Relaxed structures: InAlPAs

In InAlPAs, every In atom was replaced by Sc, Sb, Tl or Bi. Each began in the structure of InAlPAs, and the atoms and the lattice relaxed within its symmetry.

TlAlPAs (Cc), held on the lattice of InAlPAs, relaxed in PBEsol (VASP):
{"group": "Cc", "cell": {"a": 8.167, "b": 8.166, "c": 7.037, "beta": 125.16}, "sites": [["Al", "4a", 0.4945, 0.1177, 0.7502], ["As", "4a", 0.3577, 0.3577, 0.4997], ["P", "4a", 0.3914, 0.1086, 0.0002], ["Tl", "4a", 0.0064, 0.1292, 0.7499]]}
